Computed properties of Zr2Nb3CN4 (Immm)

The starting structure is that of NbN (Fm-3m), with 2/5 of the Nb replaced by Zr and 1/5 of the N replaced by C in one ordered arrangement.

Method
We optimised the atoms and lattice with plane-wave PBE in Quantum ESPRESSO, keeping the symmetry. For comparison we relaxed it with the machine-learned potential MACE-MPA-0.

Computing times, on virtual CPUs of a shared server
Method | k-points | One run
PBE (Quantum ESPRESSO) | 10×10×10 | 2.5 min on 8 CPUs
MACE-MPA-0 | n/a | under 1 s on 1 CPU
One run is the wall time to compute the 10-atom cell from scratch, at fixed geometry with those k-points, plus any analysis of its bands, orbitals and charges, which differs between methods.

A machine-learned potential finds that this structure, once disturbed, distorts and gains at least 8 meV per atom. The density of states is a broadened average over interpolated bands, and can be 20% or more from the value at the Fermi level itself. The formation energy's elemental references include diamond-cubic C. A review of the runs doubts the density of states, as the k-mesh, or the interpolation on it, may be too coarse.

Structure
The crystal is orthorhombic (Immm). Its primitive cell in extended XYZ format, in Å:
10
Lattice="0 -3.1902 0 -4.4799 0 0 2.2399 1.5951 -8.0143" pbc="T T T"
C -2.24 -1.595 0
N -2.24 -1.595 -3.226
N 0 0 -1.628
N -2.24 -1.595 -6.387
N 0 0 -4.789
Zr -2.24 0 -1.605
Zr 0 -1.595 -6.409
Nb 0 -1.595 -3.268
Nb 0 -1.595 0
Nb -2.24 0 -4.746

Properties
Formation energy (eV/atom): PBE gives −1.173, MACE-MPA-0 gives −1.151
Volume per atom (Å³): PBE gives 11.45, MACE-MPA-0 gives 11.63
Density of states at E_F (states/eV per atom): PBE gives 0.42

It has no band gap in PBE, and the states at the Fermi level are mainly Nb d.

Stability
At 0 K, MACE-MPA-0 finds it unstable, with imaginary vibration at the zone centre (down to 64i cm⁻¹).